Computed properties of BiGa2AlN4 (Ama2)

BiGa2AlN4 was modelled from InGa2AlN4 (I-4; itself made from GaN by substitution) by replacing In by Bi, then rearranging the Al and Ga atoms into a pattern of space group Ama2.

Structure relaxed by HSE06 in the program VASP. Relaxed separately: r2SCAN (VASP).

Computing times, on virtual CPUs of a shared Intel Xeon server
Method | k-points | One run
HSE06 (VASP) | 3×3×3 | 17 min on 16 CPUs
r2SCAN (VASP) | 5×5×4 | 3.4 min on 4 CPUs
r2SCAN-L (VASP) | 5×5×4 | 4.8 min on 2 CPUs
revPBE0 (VASP) | 3×3×2 | 5.6 min on 16 CPUs
One run is the wall time to compute the 16-atom cell from scratch, at fixed geometry with those k-points, plus any analysis of its bands, orbitals and charges, which differs between methods. Semilocal runs correct the energies, forces and stresses of HSE06 (VASP) for a coarse k-mesh, and a single run's time leaves them out.

Spin-orbit coupling is left out of the properties listed below, though the crystal holds Bi. The HSE06 k-mesh is coarse, which can put its gap about 0.05 eV off.

The crystal is orthorhombic (Ama2). Its primitive cell in POSCAR format:
BiGa2AlN4
1.0
-2.3684 2.3684 4.6301
2.3684 -2.3684 4.6301
4.7468 4.7468 0
N Al Ga Bi
8 2 4 2
Direct
0.4119 0.8597 0.9938
0.9391 0.3593 0.4938
0.8593 0.4391 0.9938
0.3597 0.9119 0.4938
0.8636 0.852 0.2777
0.352 0.3636 0.7777
0.352 0.3636 0.2099
0.8636 0.852 0.7099
0.0006 0.5006 0.2438
0.0006 0.5006 0.7438
0.4995 0.9995 0.7438
0.5003 0.5003 0.9938
0.0003 0.0003 0.4938
0.4995 0.9995 0.2438
0.9932 0.0045 0.9938
0.5045 0.4932 0.4938

Band gap (eV): HSE06 gives 0.90, r2SCAN gives 0.57
Formation energy (eV/atom): HSE06 gives −0.229, r2SCAN gives −0.352
Volume per atom (Å³): HSE06 gives 13.01, r2SCAN gives 13.10

In HSE06 the gap is indirect. revPBE0 typically makes a semiconductor's gap 0.6 eV too wide. The hybrid revPBE0 in the program VASP disagrees on the band gap, giving 1.69 eV. Local-orbital optB88-vdW in the program SIESTA disagrees on the band gap, giving 0.27 eV.

At 0 K, the machine-learned potential MACE-MPA-0 finds no imaginary vibration at the zone centre. In HSE06 another ordering, of space group Fmm2, lies 8 meV/atom lower.